Relaxed structures: NiSbSe

Films of NiSbSe with (001) faces were cut to different thicknesses. Each has the bulk's composition, and bare surfaces. The in-plane lattice was held at the bulk's, and all atoms relaxed.

The (001) surface of NiSbSe (P213), 6.0 Å film, relaxed in PBEsol:
12
Lattice="6.0276 0 0 0 6.0276 0 0 0 17.6132" pbc="T T F"
Se 5.166 2.189 6.618
Sb 3.916 5.117 6.587
Ni 6.014 0.161 7.419
Ni 3.163 2.976 7.606
Se 2.238 0.782 7.821
Sb 0.795 3.843 7.888
Sb 5.232 0.829 9.726
Se 3.789 3.796 9.792
Ni 2.865 5.99 10.007
Ni 0.013 3.175 10.194
Sb 2.112 2.103 11.026
Se 0.861 5.203 10.995

The (001) surface of NiSbSe (P213), 9.0 Å film, relaxed in PBEsol:
18
Lattice="6.0276 0 0 0 6.0276 0 0 0 20.6271" pbc="T T F"
Se 5.161 1.956 6.643
Sb 3.913 4.894 6.55
Ni 0.002 5.941 7.448
Ni 3.131 2.75 7.585
Se 2.259 0.547 7.918
Sb 0.774 3.614 7.928
Sb 5.231 0.803 9.623
Se 3.814 3.795 9.6
Ni 2.948 5.944 10.255
Ni 5.962 3.097 10.372
Sb 2.217 2.21 11.004
Se 0.8 5.246 11.027
Se 5.273 2.467 12.709
Sb 3.787 5.428 12.699
Ni 0.117 0.264 13.042
Ni 3.016 3.101 13.179
Se 2.147 1.058 13.984
Sb 0.9 4.148 14.077

The (001) surface of NiSbSe (P213), 12.1 Å film, relaxed in PBEsol:
24
Lattice="6.0276 0 0 0 6.0276 0 0 0 23.641" pbc="T T F"
Sb 3.904 5.031 6.512
Se 5.186 2.105 6.589
Ni 0.009 0.035 7.409
Ni 3.146 2.874 7.541
Se 2.268 0.681 7.902
Sb 0.781 3.737 7.926
Sb 5.211 0.898 9.581
Se 3.799 3.881 9.598
Ni 2.937 0.034 10.259
Ni 5.976 3.191 10.363
Sb 2.232 2.318 11.085
Se 0.772 5.353 11.095
Se 5.255 2.339 12.546
Sb 3.795 5.332 12.556
Ni 0.051 0.177 13.278
Ni 3.091 3.048 13.382
Se 2.228 0.868 14.043
Sb 0.817 3.912 14.06
Sb 5.246 0.723 15.715
Se 3.759 3.694 15.739
Ni 2.882 5.888 16.1
Ni 6.018 3.049 16.232
Sb 2.123 2.017 17.129
Se 0.841 5.119 17.052
